Crystal record: LaLiZn2Al (Imm2)

This crystal was built from LaPdZn2Al (Imm2) by replacing Pd by Li.

r2SCAN: meta-GGA DFT (our DFT code), gave the structure
PBEsol: plane-wave DFT (our DFT code), relaxed for itself

Computing times, on virtual CPUs of a shared AMD EPYC server
Method | k-points | One run
r2SCAN (our DFT code) | 10×10×10 | 79 s on 1 CPU
PBEsol (our DFT code) | 10×10×10 | 51 s on 1 CPU
r2SCAN+D3(BJ) (our DFT code) | 10×10×10 | 33 s on 1 CPU
OFR2 (VASP) | 10×10×10 | not given
HSE06 (our DFT code) | 8×8×8 | 66 s on 4 CPUs
HSE12s (our DFT code) | 8×8×8 | 66 s on 4 CPUs
One run is the wall time to compute the 5-atom cell from scratch, at fixed geometry with those k-points, plus any analysis of its bands, orbitals and charges, which differs between methods.

The plasma energy is the unscreened one, from the bands' slopes on the Fermi surface, which was sampled on a fine grid of its own, and not on the k-mesh. It is not the plasmon's energy, which is shifted by transitions between bands. Among metals that have been measured, Drude fits to optical data mostly come within 10% of such values for simple and noble metals. They are up to about 40% lower for transition metals and their compounds, and lower still for strongly correlated ones. The mean over directions is a root mean square. The product ρλ of resistivity and mean free path follows from the Fermi surface alone, which was sampled on a fine grid of its own, and not on the k-mesh. It assumes one mean free path λ for all electrons, and gives neither ρ nor λ by itself. The smaller it is, the less resistivity a thin film's or wire's surfaces add. As a guide to real films it is rough: among metals that have been measured, fits to resistivity against thickness match it for some, and are larger for most, at times tenfold. The mean over directions is a harmonic one.

data_LaLiZn2Al
_symmetry_space_group_name_H-M 'Imm2'
_symmetry_Int_Tables_number 44
_cell_length_a 4.383
_cell_length_b 4.422
_cell_length_c 10.457
_cell_angle_alpha 90
_cell_angle_beta 90
_cell_angle_gamma 90
loop_
_atom_site_label
_atom_site_fract_x
_atom_site_fract_y
_atom_site_fract_z
Al1 0 0.5 0.247
Zn1 0 0 0.6224
Zn2 0.5 0 0.2427
Li1 0 0 0.3809
La1 0 0 0.0028

Formation energy (eV/atom): r2SCAN gives −0.258, PBEsol gives −0.215
Volume per atom (Å³): r2SCAN gives 20.27, PBEsol gives 19.60
Drude plasma energy (mean over directions), in eV: r2SCAN gives 4.21, PBEsol gives 4.08
Resistivity times mean free path, ρλ (mean over directions), in 10⁻¹⁶ Ω m²: r2SCAN gives 13.4, PBEsol gives 12.6

It has no band gap in r2SCAN. It has none in HSE06 or HSE12s either.

At 0 K, PBEsol finds an imaginary vibration in a supercell of 320 atoms, which may only come from too few k-points.